In2GaYN4 (Pm)

In2GaYN4 was modelled from In2GaAlN4 (Pm; itself made from InN by substitution) by replacing Al by Y.

VASP relaxed the cell in r2SCAN, with PBE PAW potentials (N, Ga_d, Y_sv, In_d), a 520 eV cutoff, Gaussian smearing of 0.02 eV. That geometry also served for the hybrid HSE06 (VASP). A copy was also relaxed with PBEsol (VASP).

Computing times, on virtual CPUs of a shared Intel Xeon server
Method | k-points | One run
r2SCAN (VASP) | 5×8×4 | 5.1 min on 1 CPU
PBEsol (VASP) | 5×8×4 | 2.3 min on 1 CPU
rSCAN (VASP) | 5×8×4 | 4.8 min on 2 CPUs
HSE06 (VASP) | 3×4×3 | 4.9 min on 12 CPUs
One run is the wall time to compute the 8-atom cell from scratch, at fixed geometry with those k-points, plus any analysis of its bands, orbitals and charges, which differs between methods.

The crystal is monoclinic (Pm). Its primitive cell in extended XYZ format, in Å:
8
Lattice="0 5.5209 0.0195 -3.5185 0 0 0 0.0238 6.1979" pbc="T T T"
N -1.759 0.557 5.185
N 0 3.379 3.951
N 0 0.829 2.055
N -1.759 3.36 1.219
Y -1.759 2.829 5.177
Ga 0 2.793 2.101
In 0 0.021 4.053
In -1.759 0.018 1.098

Y has 4 N at 2.21 to 2.31 Å; In has 4 N at 2.16 to 2.18 Å; Ga has 4 N at 1.94 to 2.05 Å.

Property | Method and value
Band gap (eV) | r2SCAN gives 1.03, HSE06 gives 1.74, PBEsol gives 0.65
Formation energy (eV/atom) | r2SCAN gives −0.620, PBEsol gives −0.521
Volume per atom (Å³) | r2SCAN gives 15.05, PBEsol gives 14.87
Bulk modulus (GPa) | PBEsol gives 136
Harmonic-mean electron mass (m_e) | r2SCAN gives 0.140, PBEsol gives 0.119
Harmonic-mean hole mass (m_e) | r2SCAN gives 1.92, PBEsol gives 1.91

In r2SCAN the gap is indirect; the valence edge is mainly N p; the conduction edge is mainly N s and In s. The tight-binding model GFN1-xTB has no result, as it failed a test of convergence.

At 0 K, PBEsol finds no imaginary vibration at the zone centre, though the machine-learned potential MACE-MPA-0 finds it unstable, with imaginary vibration in a supercell of 64 atoms (down to 51i cm⁻¹).